Relaxed structures: Hf2Ta3VC6

One point defect at a time was put into Hf2Ta3VC6: C vacancy (site 2 of 6); Ta vacancy (site 2 of 3). The perfect cell has 48 atoms. Its lattice was held, and the atoms relaxed.

Hf2Ta3VC6 (P3m1), relaxed in r2SCAN+SOC:
{"group": "P3m1", "cell": {"a": 3.17, "c": 15.392}, "sites": [["C", "1a", 0, 0, 0.0814], ["C", "1a", 0, 0, 0.5902], ["C", "1b", "1/3", "2/3", 0.2481], ["C", "1b", "1/3", "2/3", 0.7399], ["C", "1c", "2/3", "1/3", 0.4253], ["C", "1c", "2/3", "1/3", 0.9162], ["Hf", "1a", 0, 0, 0.3364], ["Hf", "1a", 0, 0, 0.8247], ["Ta", "1b", "1/3", "2/3", 0.5105], ["Ta", "1b", "1/3", "2/3", 0.9996], ["Ta", "1c", "2/3", "1/3", 0.1643], ["V", "1c", "2/3", "1/3", 0.6633]]}

A neutral C vacancy (site 2 of 6) in Hf2Ta3VC6 (P3m1), 48-atom cell, relaxed in r2SCAN:
{"group": "P3m1", "cell": {"a": 6.342, "c": 15.399}, "sites": [["C", "1a", 0, 0, 0.0833], ["C", "1a", 0, 0, 0.578], ["C", "1b", "1/3", "2/3", 0.2611], ["C", "1c", "2/3", "1/3", 0.4111], ["C", "1c", "2/3", "1/3", 0.9172], ["C", "3d", 0.001, 0.5005, 0.0837], ["C", "3d", 0.0013, 0.5007, 0.5749], ["C", "3d", 0.1662, 0.3324, 0.4097], ["C", "3d", 0.1673, 0.3346, 0.9177], ["C", "3d", 0.3318, 0.1659, 0.7513], ["C", "3d", 0.3351, 0.1676, 0.2599], ["Hf", "1c", "2/3", "1/3", 0.1733], ["Hf", "1c", "2/3", "1/3", 0.6654], ["Hf", "3d", 0.1642, 0.3283, 0.6614], ["Hf", "3d", 0.1668, 0.3337, 0.176], ["Ta", "1a", 0, 0, 0.8333], ["Ta", "1b", "1/3", "2/3", 0.0001], ["Ta", "1b", "1/3", "2/3", 0.4886], ["Ta", "3d", 0.3319, 0.1659, 0.9996], ["Ta", "3d", 0.338, 0.169, 0.4903], ["Ta", "3d", 0.5056, 0.0112, 0.8381], ["V", "1a", 0, 0, 0.3385], ["V", "3d", 0.5066, 0.0132, 0.3369]]}

A neutral C vacancy (site 2 of 6) in Hf2Ta3VC6 (P3m1), 48-atom cell, relaxed in PBEsol:
{"group": "P3m1", "cell": {"a": 6.303, "c": 15.312}, "sites": [["C", "1a", 0, 0, 0.2615], ["C", "1b", "1/3", "2/3", 0.4099], ["C", "1b", "1/3", "2/3", 0.9171], ["C", "1c", "2/3", "1/3", 0.0836], ["C", "1c", "2/3", "1/3", 0.5777], ["C", "3d", 0.0002, 0.5001, 0.2608], ["C", "3d", 0.1663, 0.3326, 0.5745], ["C", "3d", 0.1664, 0.3328, 0.0841], ["C", "3d", 0.3323, 0.1661, 0.9177], ["C", "3d", 0.3333, 0.1666, 0.4092], ["C", "3d", 0.5007, 0.0013, 0.7513], ["Hf", "1b", "1/3", "2/3", 0.1744], ["Hf", "1b", "1/3", "2/3", 0.6649], ["Hf", "3d", 0.3333, 0.1666, 0.1752], ["Hf", "3d", 0.3381, 0.1691, 0.6617], ["Ta", "1a", 0, 0, 0.0002], ["Ta", "1a", 0, 0, 0.4903], ["Ta", "1c", "2/3", "1/3", 0.8334], ["Ta", "3d", 0.0027, 0.5013, 0.4903], ["Ta", "3d", 0.1719, 0.3439, 0.8378], ["Ta", "3d", 0.5005, 0.001, 0.9999], ["V", "1c", "2/3", "1/3", 0.3372], ["V", "3d", 0.1684, 0.3367, 0.3368]]}

A neutral C vacancy (site 2 of 6) in Hf2Ta3VC6 (P3m1), 48-atom cell, relaxed in r2SCAN+SOC:
{"group": "P3m1", "cell": {"a": 6.339, "c": 15.392}, "sites": [["C", "1a", 0, 0, 0.2611], ["C", "1b", "1/3", "2/3", 0.4112], ["C", "1b", "1/3", "2/3", 0.9172], ["C", "1c", "2/3", "1/3", 0.0833], ["C", "1c", "2/3", "1/3", 0.578], ["C", "3d", 0.0019, 0.5009, 0.2598], ["C", "3d", 0.166, 0.3319, 0.575], ["C", "3d", 0.1661, 0.3323, 0.0837], ["C", "3d", 0.3321, 0.166, 0.9177], ["C", "3d", 0.3343, 0.1672, 0.4097], ["C", "3d", 0.5007, 0.0015, 0.7512], ["Hf", "1b", "1/3", "2/3", 0.1732], ["Hf", "1b", "1/3", "2/3", 0.6654], ["Hf", "3d", 0.333, 0.1665, 0.176], ["Hf", "3d", 0.3383, 0.1691, 0.6614], ["Ta", "1a", 0, 0, 0.0001], ["Ta", "1a", 0, 0, 0.4886], ["Ta", "1c", "2/3", "1/3", 0.8333], ["Ta", "3d", 0.0047, 0.5024, 0.4904], ["Ta", "3d", 0.1722, 0.3444, 0.838], ["Ta", "3d", 0.5007, 0.0015, 0.9996], ["V", "1c", "2/3", "1/3", 0.3385], ["V", "3d", 0.1736, 0.3472, 0.3369]]}

A neutral Ta vacancy (site 2 of 3) in Hf2Ta3VC6 (P3m1), 48-atom cell, relaxed in r2SCAN:
{"group": "P3m1", "cell": {"a": 6.342, "c": 15.399}, "sites": [["C", "1a", 0, 0, 0.0826], ["C", "1a", 0, 0, 0.5752], ["C", "1b", "1/3", "2/3", 0.2602], ["C", "1b", "1/3", "2/3", 0.753], ["C", "1c", "2/3", "1/3", 0.4102], ["C", "1c", "2/3", "1/3", 0.9174], ["C", "3d", 0.0019, 0.5009, 0.5743], ["C", "3d", 0.1669, 0.3338, 0.4105], ["C", "3d", 0.1708, 0.3415, 0.9206], ["C", "3d", 0.3335, 0.1668, 0.26], ["C", "3d", 0.3452, 0.1726, 0.7506], ["C", "3d", 0.5004, 0.0007, 0.0836], ["Hf", "1c", "2/3", "1/3", 0.1737], ["Hf", "1c", "2/3", "1/3", 0.6608], ["Hf", "3d", 0.1645, 0.3291, 0.669], ["Hf", "3d", 0.1664, 0.3329, 0.1746], ["Ta", "1b", "1/3", "2/3", 0.0042], ["Ta", "1b", "1/3", "2/3", 0.4917], ["Ta", "3d", 0.3268, 0.1634, 0.9963], ["Ta", "3d", 0.332, 0.166, 0.4901], ["Ta", "3d", 0.5021, 0.0042, 0.8339], ["V", "1a", 0, 0, 0.3359], ["V", "3d", 0.0013, 0.5007, 0.3362]]}

A neutral Ta vacancy (site 2 of 3) in Hf2Ta3VC6 (P3m1), 48-atom cell, relaxed in PBEsol:
{"group": "P3m1", "cell": {"a": 6.303, "c": 15.312}, "sites": [["C", "1a", 0, 0, 0.0831], ["C", "1a", 0, 0, 0.575], ["C", "1b", "1/3", "2/3", 0.2609], ["C", "1b", "1/3", "2/3", 0.7529], ["C", "1c", "2/3", "1/3", 0.4093], ["C", "1c", "2/3", "1/3", 0.9176], ["C", "3d", 0.0016, 0.5008, 0.5744], ["C", "3d", 0.1669, 0.3338, 0.4096], ["C", "3d", 0.1699, 0.3397, 0.9199], ["C", "3d", 0.3337, 0.1668, 0.2608], ["C", "3d", 0.3435, 0.1718, 0.751], ["C", "3d", 0.5004, 0.0008, 0.0838], ["Hf", "1c", "2/3", "1/3", 0.1738], ["Hf", "1c", "2/3", "1/3", 0.661], ["Hf", "3d", 0.1648, 0.3296, 0.6684], ["Hf", "3d", 0.1665, 0.3329, 0.1746], ["Ta", "1b", "1/3", "2/3", 0.0042], ["Ta", "1b", "1/3", "2/3", 0.4913], ["Ta", "3d", 0.3277, 0.1639, 0.997], ["Ta", "3d", 0.3321, 0.1661, 0.4902], ["Ta", "3d", 0.5017, 0.0033, 0.8341], ["V", "1a", 0, 0, 0.336], ["V", "3d", 0.001, 0.5005, 0.3361]]}

A neutral Ta vacancy (site 2 of 3) in Hf2Ta3VC6 (P3m1), 48-atom cell, relaxed in r2SCAN+SOC:
{"group": "P3m1", "cell": {"a": 6.339, "c": 15.392}, "sites": [["C", "1a", 0, 0, 0.0826], ["C", "1a", 0, 0, 0.5753], ["C", "1b", "1/3", "2/3", 0.2601], ["C", "1b", "1/3", "2/3", 0.753], ["C", "1c", "2/3", "1/3", 0.4102], ["C", "1c", "2/3", "1/3", 0.9174], ["C", "3d", 0.0019, 0.5009, 0.5744], ["C", "3d", 0.1669, 0.3338, 0.4105], ["C", "3d", 0.1707, 0.3414, 0.9206], ["C", "3d", 0.3335, 0.1668, 0.2599], ["C", "3d", 0.3451, 0.1725, 0.7506], ["C", "3d", 0.5004, 0.0007, 0.0836], ["Hf", "1c", "2/3", "1/3", 0.1736], ["Hf", "1c", "2/3", "1/3", 0.6609], ["Hf", "3d", 0.1645, 0.3291, 0.669], ["Hf", "3d", 0.1664, 0.3329, 0.1745], ["Ta", "1b", "1/3", "2/3", 0.0042], ["Ta", "1b", "1/3", "2/3", 0.4918], ["Ta", "3d", 0.3268, 0.1634, 0.9963], ["Ta", "3d", 0.332, 0.166, 0.4902], ["Ta", "3d", 0.5021, 0.0042, 0.8339], ["V", "1a", 0, 0, 0.3359], ["V", "3d", 0.0012, 0.5006, 0.3362]]}
